Relaxed structures: AuBeSb

One point defect at a time was put into AuBeSb: Au vacancy; Be-on-Au antisite; Au-on-Sb antisite. The perfect cell has 24 atoms. Its lattice was held, and the atoms relaxed.

AuBeSb (Cmc21), relaxed in PBEsol (VASP):
{"group": "Cmc2_1", "cell": {"a": 4.342, "b": 7.521, "c": 7.202}, "sites": [["Au", "4a", 0, 0.0009, 0.4524], ["Be", "4a", 0, 0.3326, 0.9173], ["Sb", "4a", 0, 0.3343, 0.5803]]}

A neutral Au vacancy in AuBeSb (Cmc21), 24-atom cell, relaxed in PBEsol (VASP):
23
Lattice="-4.3423 0 -7.2024 4.3423 0 -7.2024 4.3423 -7.5211 0" pbc="T T T"
Au 2.156 -3.749 -14.002
Au 0 -0.021 -14.031
Sb 4.342 -5.369 -11.27
Sb 1.849 -1.071 -11.261
Au 2.272 -3.697 -10.689
Be 2.095 -6.218 -10.217
Be 0 -2.607 -10.181
Sb 4.342 -2.512 -7.853
Sb 2.169 -6.262 -7.766
Sb 6.515 -6.262 -7.766
Sb 0 -2.511 -7.717
Au 2.186 -3.749 -6.8
Au 0 0 -6.799
Be 4.342 -5.004 -6.608
Be 0 -5.032 -6.519
Be -2.194 -1.253 -6.517
Be 2.194 -1.253 -6.517
Sb 4.342 -5.017 -4.172
Sb 2.493 -1.071 -4.059
Au 2.07 -3.697 -3.487
Au 0 -0.129 -3.505
Be 0 -2.511 -3.172
Be 2.247 -6.218 -3.015

A neutral Be-on-Au antisite in AuBeSb (Cmc21), 24-atom cell, relaxed in PBEsol (VASP):
24
Lattice="-4.3423 0 -7.2024 4.3423 0 -7.2024 4.3423 -7.5211 0" pbc="T T T"
Au 2.159 -3.767 -14.074
Au 0 -0.009 -13.955
Sb 4.342 -5.211 -11.333
Sb 1.998 -1.155 -11.342
Au 2.217 -3.73 -10.505
Be 0 -0.003 -10.372
Be 2.088 -6.221 -10.22
Be 0 -2.592 -10.191
Sb 2.148 -6.282 -7.797
Sb 6.537 -6.282 -7.797
Sb 0 -2.516 -7.758
Sb 4.342 -2.488 -7.814
Au 4.342 -7.517 -6.911
Au 2.183 -3.767 -6.871
Be 0 -5.027 -6.569
Be 4.342 -5.012 -6.643
Be -2.181 -1.256 -6.579
Be 2.181 -1.256 -6.579
Sb 4.342 -4.998 -4.221
Sb 2.345 -1.155 -4.14
Au 0 -0.043 -3.355
Au 2.125 -3.73 -3.302
Be 2.255 -6.221 -3.018
Be 0 -2.496 -3.033

A neutral Au-on-Sb antisite in AuBeSb (Cmc21), 24-atom cell, relaxed in PBEsol (VASP):
24
Lattice="-4.3423 0 -7.2024 4.3423 0 -7.2024 4.3423 -7.5211 0" pbc="T T T"
Au 0.044 -0.073 -14.299
Au 2.171 -3.628 -13.857
Sb 4.367 -5.065 -11.417
Sb 2.171 -1.169 -11.359
Au 2.171 -3.738 -10.629
Au 4.342 -7.518 -10.304
Be 2.171 -6.226 -10.23
Be 0.003 -2.541 -10.247
Sb 2.171 -6.201 -7.815
Sb 0.004 -2.604 -7.805
Sb 4.338 -2.604 -7.805
Au 6.513 -6.171 -7.549
Au -0.044 -0.073 -7.097
Au 2.171 -3.747 -6.769
Be -0.11 -5.113 -6.681
Be 4.452 -5.113 -6.681
Be 2.171 -1.115 -6.717
Be -2.171 -1.18 -6.63
Sb 4.318 -5.065 -4.215
Sb 2.171 -1.221 -4.216
Au 2.171 -3.775 -3.25
Au 4.343 -7.518 -3.102
Be -0.003 -2.541 -3.045
Be 2.171 -6.256 -2.661
